Computed properties of HfSnWGeO8 (Imm2)

This crystal was modelled from HfSn2GeO8 (C2/m; itself made from SnO2 by substitution) by replacing 50% of the Sn by W in an ordered pattern.

How was it computed?
PBEsol: plane-wave DFT (GPAW), gave the structure
SevenNet-l3i5: machine-learned potential, relaxed for itself

Computing times, on virtual CPUs of a shared server
Method | k-points | One run
PBEsol (GPAW) | 7×7×7 | 7.8 min on 8 CPUs
TPSS (VASP) | 7×7×7 | not given
SevenNet-l3i5 | n/a | 1.3 s on 1 CPU
One run is the wall time to compute the 12-atom cell from scratch, at fixed geometry with those k-points, plus any analysis of its bands, orbitals and charges, which differs between methods.

The density of states is a broadened average over interpolated bands, and can be 20% or more from the value at the Fermi level itself.

Where are the atoms?
The crystal is orthorhombic (Imm2). Its primitive cell in extended XYZ format, in Å:
12
Lattice="0.2205 3.3118 4.6181 4.6233 -3.3118 -0.0086 -0.2205 3.3118 -4.6181" pbc="T T T"
O 3.188 0 -1.483
O 1.074 4.581 -1.129
O 0.643 3.312 -3.677
O 1.074 2.043 -1.129
O 3.529 1.36 1.141
O 3.529 -1.36 1.141
O 3.641 3.312 -0.825
O 1.544 3.312 1.36
Ge 0.06 3.312 -0.063
W 3.299 0 -3.467
Sn 1.099 0 -1.155
Hf 2.196 3.312 -2.308

What does the calculation predict?
Method | Formation energy (eV/atom) | Volume per atom (Å³) | Bulk modulus (GPa) | Density of states within 0.4 eV of E_F (states/eV per atom)
PBEsol | −2.134 | 11.79 | n/a | 0.26
SevenNet-l3i5 | n/a | 11.86 | 199 | n/a

It has no band gap in PBEsol, and the states at the Fermi level are mainly W d and O p.

What is known of its stability?
At 0 K, SevenNet-l3i5 finds no imaginary vibration at the zone centre. Its PBEsol energy of mixing from HfSn2GeO8 and HfW2GeO8 in the Immm structure is +35 meV/atom.